ZrSc2Pt3Cd3 (Amm2)

This crystal was derived from ScPtZn (P-62m) by replacing 33.3% of the Sc by Zr in an ordered pattern, then replacing Zn by Cd.

Structure relaxed by r2SCAN in a DFT program. Relaxed separately: the hybrid HSE06, PBEsol and the machine-learned potential PET-OMAD-S.

Computing times, on virtual CPUs of a shared AMD EPYC server
Method | k-points | One run
r2SCAN | 6×6×10 | 3.3 min on 1 CPU
PBEsol | 6×6×10 | 90 s on 1 CPU
r2SCAN+D3(BJ) | 6×6×10 | 89 s on 2 CPUs
HSE06 | 6×6×10 | 92 s on 12 CPUs
HSE12 | 6×6×10 | 92 s on 12 CPUs
PET-OMAD-S | n/a | under 1 s on 1 CPU
One run is the wall time to compute the 9-atom cell from scratch, at fixed geometry with those k-points, plus any analysis of its bands, orbitals and charges, which differs between methods.

HSE06 tends to make a metal's bands too wide and its moments too large, so a GGA is often nearer to measurement. The density of states is a broadened average over interpolated bands, and can be 20% or more from the value at the Fermi level itself.

data_ZrSc2Pt3Cd3
_symmetry_space_group_name_H-M 'Amm2'
_symmetry_Int_Tables_number 38
_cell_length_a 3.535
_cell_length_b 12.984
_cell_length_c 7.543
_cell_angle_alpha 90
_cell_angle_beta 90
_cell_angle_gamma 90
loop_
_atom_site_label
_atom_site_fract_x
_atom_site_fract_y
_atom_site_fract_z
Zr1 0 0 0.4001
Sc1 0 0.302 0.2993
Cd1 0.5 0 0.7343
Cd2 0.5 0.1387 0.1333
Pt1 0 0 0.0048
Pt2 0.5 0.1632 0.4977

Property | Method and value
Formation energy (eV/atom) | r2SCAN gives −0.793, HSE06 gives −0.821, PBEsol gives −0.721, PET-OMAD-S gives −0.731
Volume per atom (Å³) | r2SCAN gives 19.23, HSE06 gives 19.26, PBEsol gives 18.71, PET-OMAD-S gives 18.71
Bulk modulus (GPa) | PET-OMAD-S gives 119
Density of states at E_F (states/eV per atom) | r2SCAN gives 0.75, HSE06 gives 0.58, PBEsol gives 0.74

It has no band gap in r2SCAN. It has none in HSE06 or HSE12 either.

At 0 K, PET-OMAD-S finds no imaginary vibration in a supercell of 36 atoms.